Relaxed structures: VSe

In VSe, one V atom in 16 was replaced by Nb or Mo. All runs used one cell of 32 atoms, in which the atoms and the lattice relaxed.

VSe (Cmcm), spin-polarized, relaxed in r2SCAN (VASP):
{"group": "Cmcm", "cell": {"a": 3.842, "b": 6.373, "c": 6.035}, "sites": [["Se", "4c", 0, 0.3394, 0.75], ["V", "4a", 0, 0, 0]]}

Nb substituting for V in VSe (Cmcm), 1 in 16, spin-polarized, relaxed in r2SCAN (VASP) (doubtful: the run may have ended in a false, metastable or unconverged electronic or spin state):
{"group": "C2/m", "cell": {"a": 12.113, "b": 15.34, "c": 8.792, "beta": 133.49}, "sites": [["Nb", "2a", 0, 0, 0], ["Se", "4i", 0.0438, 0, 0.3433], ["Se", "4i", 0.0452, 0.5, 0.3398], ["Se", "8j", 0.0453, 0.2504, 0.3389], ["Se", "8j", 0.2049, 0.3745, 0.1618], ["Se", "8j", 0.2094, 0.1255, 0.1624], ["V", "2b", 0, 0.5, 0], ["V", "4e", 0.25, 0.25, 0], ["V", "4g", 0, 0.2481, 0], ["V", "4h", 0, 0.1266, 0.5], ["V", "4h", 0, 0.3749, 0.5], ["V", "4i", 0.2493, 0, 0.999], ["V", "8j", 0.2473, 0.1244, 0.4953]]}

Nb substituting for V in VSe (Cmcm), 1 in 16, spin-polarized, relaxed in PBEsol (GPAW) (doubtful):
{"group": "C2/m", "cell": {"a": 11.846, "b": 15.086, "c": 8.436, "beta": 134.53}, "sites": [["Nb", "2a", 0, 0, 0], ["Se", "4i", 0.0415, 0, 0.7344], ["Se", "4i", 0.0566, 0.5, 0.7572], ["Se", "8j", 0.0511, 0.2523, 0.7534], ["Se", "8j", 0.1998, 0.3731, 0.2415], ["Se", "8j", 0.2047, 0.1251, 0.263], ["V", "2b", 0, 0.5, 0], ["V", "4f", 0.25, 0.25, 0.5], ["V", "4g", 0, 0.2456, 0], ["V", "4h", 0, 0.1291, 0.5], ["V", "4h", 0, 0.3763, 0.5], ["V", "4i", 0.242, 0.5, 0.4876], ["V", "8j", 0.237, 0.1232, 0.9977]]}

Mo substituting for V in VSe (Cmcm), 1 in 16, spin-polarized, relaxed in r2SCAN (VASP):
{"group": "C2/m", "cell": {"a": 12.074, "b": 15.36, "c": 8.768, "beta": 133.51}, "sites": [["Mo", "2a", 0, 0, 0], ["Se", "4i", 0.0439, 0, 0.3405], ["Se", "4i", 0.0458, 0.5, 0.3403], ["Se", "8j", 0.0451, 0.2505, 0.3396], ["Se", "8j", 0.2052, 0.3749, 0.161], ["Se", "8j", 0.2061, 0.1244, 0.1607], ["V", "2b", 0, 0.5, 0], ["V", "4e", 0.25, 0.25, 0], ["V", "4g", 0, 0.2493, 0], ["V", "4h", 0, 0.1262, 0.5], ["V", "4h", 0, 0.3755, 0.5], ["V", "4i", 0.2498, 0.5, 0.9995], ["V", "8j", 0.2478, 0.1247, 0.4964]]}

Mo substituting for V in VSe (Cmcm), 1 in 16, spin-polarized, relaxed in PBEsol (GPAW):
{"group": "C2/m", "cell": {"a": 11.841, "b": 15.049, "c": 8.423, "beta": 134.62}, "sites": [["Mo", "2a", 0, 0, 0], ["Se", "4i", 0.0413, 0, 0.7371], ["Se", "4i", 0.0565, 0.5, 0.7577], ["Se", "8j", 0.0506, 0.2521, 0.7524], ["Se", "8j", 0.1997, 0.3727, 0.2409], ["Se", "8j", 0.2034, 0.1229, 0.2607], ["V", "2b", 0, 0.5, 0], ["V", "4f", 0.25, 0.25, 0.5], ["V", "4g", 0, 0.2447, 0], ["V", "4h", 0, 0.128, 0.5], ["V", "4h", 0, 0.3767, 0.5], ["V", "4i", 0.2415, 0.5, 0.4845], ["V", "8j", 0.2376, 0.1238, 0.9984]]}
